CoRhCl6 (R-3)

This crystal was modelled from CoRhF6 (R-3) by replacing F by Cl.

How was it computed?
Structure relaxed by r2SCAN in the program VASP. Also run on that structure: optPBE-vdW (VASP). Relaxed separately: PBEsol (Quantum ESPRESSO).

Computing times, on virtual CPUs of a shared Intel Xeon server
Method | k-points | One run
r2SCAN (VASP) | 8×8×8 | not given
r2SCAN (GPAW) | 8×8×8 | 15 min on 8 CPUs
PBEsol (Quantum ESPRESSO) | 8×8×8 | not given
optPBE-vdW (VASP) | 8×8×8 | not given
HSE06 (VASP) | 4×4×4 | not given
One run is the wall time to compute the 8-atom cell from scratch, at fixed geometry with those k-points, plus any analysis of its bands, orbitals and charges, which differs between methods.

optPBE-vdW is a nonlocal van der Waals functional whose exchange was fitted to molecular dimers. The density of states is a broadened average over interpolated bands, and can be 20% or more from the value at the Fermi level itself. The spins were started parallel, and another order may lie lower.

Where are the atoms?
{"space_group": "R-3 (No. 148, hexagonal axes)", "abc_angstrom": [5.944, 5.944, 15.909], "angles": [90, 90, 120], "sites": [["Cl", "18f", 0.0108, 0.3401, 0.0835], ["Co", "3a", 0, 0, 0], ["Rh", "3b", 0, 0, 0.5]]}

What does the calculation predict?
Property | r2SCAN | PBEsol | optPBE-vdW
Formation energy (eV/atom) | −0.736 | −0.566 | n/a
Spin moment per atom (μB) | 0.50 | 0.48 | 0.47
Volume per atom (Å³) | 20.28 | 19.26 | n/a
Density of states at E_F (states/eV per atom) | 0.61 | 0.92 | 0.91

It has no band gap in r2SCAN, and the states at the Fermi level are mainly Cl p, Rh d and Co d. Local-orbital PBEsol in the program SIESTA disagrees on the spin moment per atom, giving 0.00 μB. PBEsol+DMFT in the program w2dynamics has no result, as it moved more charge than its fixed density allows.